Relaxed structures: Hf2ZrNbO8

In Hf2ZrNbO8, every Zr atom was replaced by Ge, Mo or Sn. Each began in the structure of Hf2ZrNbO8, and the atoms and the lattice relaxed within its symmetry.

Hf2MoNbO8 (Amm2), spin-polarized, relaxed in PBEsol (GPAW):
{"group": "Amm2", "cell": {"a": 3.534, "b": 7.071, "c": 9.97}, "sites": [["Hf", "4d", 0, 0.2492, 0.25], ["Mo", "2b", 0.5, 0, 0.4996], ["Nb", "2b", 0.5, 0, 0.0004], ["O", "2a", 0, 0, 0.1349], ["O", "2a", 0, 0, 0.3877], ["O", "2a", 0, 0, 0.6339], ["O", "2a", 0, 0, 0.8915], ["O", "4e", 0.5, 0.2489, 0.3657], ["O", "4e", 0.5, 0.2498, 0.6102]]}

Hf2GeNbO8 (Amm2), held on the lattice of Hf2ZrNbO8, relaxed in PBEsol (GPAW):
{"group": "Amm2", "cell": {"a": 3.56, "b": 7.124, "c": 10.205}, "sites": [["Ge", "2b", 0.5, 0, 0.5083], ["Hf", "4d", 0, 0.2498, 0.2512], ["Nb", "2b", 0.5, 0, 0.9987], ["O", "2a", 0, 0, 0.1503], ["O", "2a", 0, 0, 0.4044], ["O", "2a", 0, 0, 0.6527], ["O", "2a", 0, 0, 0.9144], ["O", "4e", 0.5, 0.2105, 0.8425], ["O", "4e", 0.5, 0.2409, 0.0919]]}
